Relaxed structures: TiRh4Al5

Films of TiRh4Al5 with (110) faces were cut to different thicknesses. Each has the bulk's composition, and bare surfaces. Indices refer to the conventional cell of the ordered crystal (P4/mmm). The in-plane lattice was held at the bulk's, and all atoms relaxed.

The (110) surface of TiRh4Al5 (P4/mmm), 4.2 Å film, relaxed in r2SCAN:
20
Lattice="15.7814 0 0 0 4.1819 0 0 0 15.0858" pbc="T T F"
Al 4.932 0 6.519
Al 7.891 0 6.506
Al 10.849 0 6.519
Rh 3.417 2.091 6.488
Rh 6.41 2.091 6.519
Rh 9.371 2.091 6.519
Rh 12.364 2.091 6.488
Al 2.011 0 6.562
Al 13.771 0 6.562
Ti 0 2.091 6.646
Ti 0 0 8.44
Al 2.011 2.091 8.524
Al 13.771 2.091 8.524
Rh 3.417 0 8.597
Rh 6.41 0 8.567
Rh 9.371 0 8.567
Rh 12.364 0 8.597
Al 4.932 2.091 8.567
Al 7.891 2.091 8.58
Al 10.849 2.091 8.567

The (110) surface of TiRh4Al5 (P4/mmm), 4.2 Å film, relaxed in PBEsol:
20
Lattice="15.7326 0 0 0 4.1715 0 0 0 15.0858" pbc="T T F"
Al 2 0 6.54
Al 4.918 0 6.483
Al 7.866 0 6.466
Al 10.814 0 6.483
Al 13.732 0 6.54
Rh 3.412 2.086 6.508
Rh 6.392 2.086 6.542
Rh 9.341 2.086 6.542
Rh 12.321 2.086 6.508
Ti 0 2.086 6.656
Ti 0 0 8.429
Rh 6.392 0 8.544
Rh 9.341 0 8.544
Al 2 2.086 8.546
Al 13.732 2.086 8.546
Rh 3.412 0 8.578
Rh 12.321 0 8.578
Al 4.918 2.086 8.602
Al 7.866 2.086 8.619
Al 10.814 2.086 8.602

The (110) surface of TiRh4Al5 (P4/mmm), 6.3 Å film, relaxed in r2SCAN:
30
Lattice="15.7814 0 0 0 4.1819 0 0 0 17.1715" pbc="T T F"
Al 4.939 0 6.413
Al 7.891 0 6.419
Al 10.842 0 6.413
Al 1.997 0 6.517
Al 13.785 0 6.517
Rh 3.401 2.091 6.552
Rh 6.407 2.091 6.556
Rh 9.375 2.091 6.556
Rh 12.38 2.091 6.552
Ti 0 2.091 6.745
Ti 0 0 8.586
Rh 3.484 0 8.586
Rh 6.42 0 8.586
Rh 9.362 0 8.586
Rh 12.297 0 8.586
Al 2.027 2.091 8.586
Al 4.943 2.091 8.586
Al 7.891 2.091 8.586
Al 10.838 2.091 8.586
Al 13.755 2.091 8.586
Ti 0 2.091 10.427
Rh 3.401 2.091 10.619
Rh 6.407 2.091 10.616
Rh 9.375 2.091 10.616
Rh 12.38 2.091 10.619
Al 1.997 0 10.655
Al 13.785 0 10.655
Al 4.939 0 10.759
Al 7.891 0 10.752
Al 10.842 0 10.759

The (110) surface of TiRh4Al5 (P4/mmm), 6.3 Å film, relaxed in PBEsol:
30
Lattice="15.7326 0 0 0 4.1715 0 0 0 17.1715" pbc="T T F"
Al 4.921 0 6.402
Al 7.866 0 6.409
Al 10.811 0 6.402
Al 1.98 0 6.508
Al 13.752 0 6.508
Rh 3.389 2.086 6.56
Rh 6.386 2.086 6.561
Rh 9.347 2.086 6.561
Rh 12.343 2.086 6.56
Ti 0 2.086 6.762
Ti 0 0 8.586
Rh 3.467 0 8.586
Rh 6.397 0 8.586
Rh 9.335 0 8.586
Rh 12.266 0 8.586
Al 2.013 2.086 8.586
Al 4.926 2.086 8.586
Al 7.866 2.086 8.586
Al 10.807 2.086 8.586
Al 13.719 2.086 8.586
Ti 0 2.086 10.409
Rh 3.389 2.086 10.611
Rh 6.386 2.086 10.61
Rh 9.347 2.086 10.61
Rh 12.343 2.086 10.611
Al 1.98 0 10.663
Al 13.752 0 10.663
Al 4.921 0 10.769
Al 7.866 0 10.762
Al 10.811 0 10.769

The (110) surface of TiRh4Al5 (P4/mmm), 8.3 Å film, relaxed in r2SCAN:
40
Lattice="15.7814 0 0 0 4.1819 0 0 0 19.2573" pbc="T T F"
Al 4.914 0 6.412
Al 7.891 0 6.404
Al 10.867 0 6.412
Al 1.97 0 6.521
Al 13.812 0 6.521
Rh 6.403 2.091 6.543
Rh 9.379 2.091 6.543
Rh 3.391 2.091 6.55
Rh 12.391 2.091 6.55
Ti 0 2.091 6.7
Al 4.928 2.091 8.545
Al 7.891 2.091 8.549
Al 10.854 2.091 8.545
Ti 0 0 8.583
Rh 3.439 0 8.626
Rh 6.408 0 8.605
Rh 9.373 0 8.605
Rh 12.342 0 8.626
Al 1.965 2.091 8.566
Al 13.817 2.091 8.566
Rh 3.439 2.091 10.632
Rh 12.342 2.091 10.632
Al 1.965 0 10.692
Al 4.928 0 10.713
Al 7.891 0 10.709
Al 10.854 0 10.713
Al 13.817 0 10.692
Ti 0 2.091 10.674
Rh 6.408 2.091 10.652
Rh 9.373 2.091 10.652
Ti 0 0 12.557
Rh 3.391 0 12.707
Rh 6.403 0 12.714
Rh 9.379 0 12.714
Rh 12.391 0 12.707
Al 1.97 2.091 12.736
Al 13.812 2.091 12.736
Al 4.914 2.091 12.845
Al 10.867 2.091 12.845
Al 7.891 2.091 12.853

The (110) surface of TiRh4Al5 (P4/mmm), 8.3 Å film, relaxed in PBEsol:
40
Lattice="15.7326 0 0 0 4.1715 0 0 0 19.2573" pbc="T T F"
Al 4.898 0 6.396
Al 7.866 0 6.389
Al 10.834 0 6.396
Al 1.956 0 6.514
Al 13.776 0 6.514
Rh 3.379 2.086 6.564
Rh 6.383 2.086 6.554
Rh 9.35 2.086 6.554
Rh 12.353 2.086 6.564
Ti 0 2.086 6.71
Ti 0 0 8.58
Rh 3.423 0 8.625
Rh 6.386 0 8.604
Rh 9.346 0 8.604
Rh 12.31 0 8.625
Al 1.948 2.086 8.576
Al 4.91 2.086 8.553
Al 7.866 2.086 8.557
Al 10.822 2.086 8.553
Al 13.785 2.086 8.576
Rh 3.423 2.086 10.632
Rh 12.31 2.086 10.632
Al 1.948 0 10.681
Al 4.91 0 10.704
Al 7.866 0 10.7
Al 10.822 0 10.704
Al 13.785 0 10.681
Ti 0 2.086 10.677
Rh 6.386 2.086 10.653
Rh 9.346 2.086 10.653
Ti 0 0 12.547
Rh 3.379 0 12.693
Rh 6.383 0 12.703
Rh 9.35 0 12.703
Rh 12.353 0 12.693
Al 1.956 2.086 12.743
Al 13.776 2.086 12.743
Al 4.898 2.086 12.861
Al 7.866 2.086 12.868
Al 10.834 2.086 12.861
